Relaxed structures: TaW3S2Se6

A uniaxial stress strained TaW3S2Se6 along [001]. Positive strain is tensile. Indices refer to the conventional cell of the ordered crystal (Pm). On the hexagonal axes of the simpler crystal in which Ta and W aren't told apart, [001] is of the type <0001>. The atoms and the rest of the lattice relaxed, so that the only stress is the imposed one.

TaW3S2Se6 (Pm), -1.5% uniaxial strain along [001], relaxed in PBE+D3(BJ) (GPAW):
{"group": "Pm", "cell": {"a": 5.692, "b": 3.283, "c": 12.325, "beta": 90.01}, "sites": [["S", "1a", 0.3331, 0, 0.1203], ["S", "1b", 0.8334, 0.5, 0.1202], ["Se", "1a", 0.3335, 0, 0.38], ["Se", "1a", 0.6696, 0, 0.6161], ["Se", "1a", 0.6697, 0, 0.8886], ["Se", "1b", 0.1639, 0.5, 0.6125], ["Se", "1b", 0.1641, 0.5, 0.892], ["Se", "1b", 0.8333, 0.5, 0.38], ["Ta", "1a", 0.3286, 0, 0.7524], ["W", "1a", 0.6667, 0, 0.2427], ["W", "1b", 0.1666, 0.5, 0.2428], ["W", "1b", 0.8374, 0.5, 0.7524]]}

TaW3S2Se6 (Pm), -0.75% uniaxial strain along [001], relaxed in PBE+D3(BJ) (GPAW):
{"group": "Pm", "cell": {"a": 5.69, "b": 3.282, "c": 12.419, "beta": 90.01}, "sites": [["S", "1a", 0.3332, 0, 0.1211], ["S", "1b", 0.8335, 0.5, 0.121], ["Se", "1a", 0.3335, 0, 0.3791], ["Se", "1a", 0.6694, 0, 0.6173], ["Se", "1a", 0.6695, 0, 0.8875], ["Se", "1b", 0.164, 0.5, 0.6131], ["Se", "1b", 0.1642, 0.5, 0.8915], ["Se", "1b", 0.8333, 0.5, 0.3792], ["Ta", "1a", 0.3274, 0, 0.7525], ["W", "1a", 0.6667, 0, 0.2427], ["W", "1b", 0.1666, 0.5, 0.2428], ["W", "1b", 0.8387, 0.5, 0.7524]]}

TaW3S2Se6 (Pm), +0.75% uniaxial strain along [001], relaxed in PBE+D3(BJ) (GPAW):
{"group": "Pm", "cell": {"a": 5.686, "b": 3.28, "c": 12.607, "beta": 90.01}, "sites": [["S", "1a", 0.3331, 0, 0.1226], ["S", "1b", 0.8334, 0.5, 0.1225], ["Se", "1a", 0.3335, 0, 0.3774], ["Se", "1a", 0.6694, 0, 0.6191], ["Se", "1a", 0.6695, 0, 0.8857], ["Se", "1b", 0.164, 0.5, 0.6147], ["Se", "1b", 0.1643, 0.5, 0.8899], ["Se", "1b", 0.8333, 0.5, 0.3775], ["Ta", "1a", 0.327, 0, 0.7525], ["W", "1a", 0.6667, 0, 0.2427], ["W", "1b", 0.1666, 0.5, 0.2428], ["W", "1b", 0.8391, 0.5, 0.7525]]}

TaW3S2Se6 (Pm), +1.5% uniaxial strain along [001], relaxed in PBE+D3(BJ) (GPAW):
{"group": "Pm", "cell": {"a": 5.684, "b": 3.28, "c": 12.7, "beta": 90.01}, "sites": [["S", "1a", 0.3331, 0, 0.1234], ["S", "1b", 0.8334, 0.5, 0.1233], ["Se", "1a", 0.3335, 0, 0.3766], ["Se", "1a", 0.6694, 0, 0.62], ["Se", "1a", 0.6695, 0, 0.8848], ["Se", "1b", 0.1641, 0.5, 0.6155], ["Se", "1b", 0.1644, 0.5, 0.8892], ["Se", "1b", 0.8333, 0.5, 0.3766], ["Ta", "1a", 0.3266, 0, 0.7525], ["W", "1a", 0.6667, 0, 0.2427], ["W", "1b", 0.1665, 0.5, 0.2428], ["W", "1b", 0.8395, 0.5, 0.7525]]}

TaW3S2Se6 (Pm), +1.5% uniaxial strain along [001], other dimensions held, relaxed in PBE+D3(BJ) (GPAW):
{"group": "Pm", "cell": {"a": 5.688, "b": 3.281, "c": 12.7, "beta": 90.01}, "sites": [["S", "1a", 0.3331, 0, 0.1234], ["S", "1b", 0.8334, 0.5, 0.1234], ["Se", "1a", 0.3335, 0, 0.3765], ["Se", "1a", 0.6694, 0, 0.6201], ["Se", "1a", 0.6695, 0, 0.8848], ["Se", "1b", 0.1641, 0.5, 0.6156], ["Se", "1b", 0.1643, 0.5, 0.8891], ["Se", "1b", 0.8333, 0.5, 0.3766], ["Ta", "1a", 0.3267, 0, 0.7525], ["W", "1a", 0.6667, 0, 0.2427], ["W", "1b", 0.1665, 0.5, 0.2428], ["W", "1b", 0.8394, 0.5, 0.7525]]}
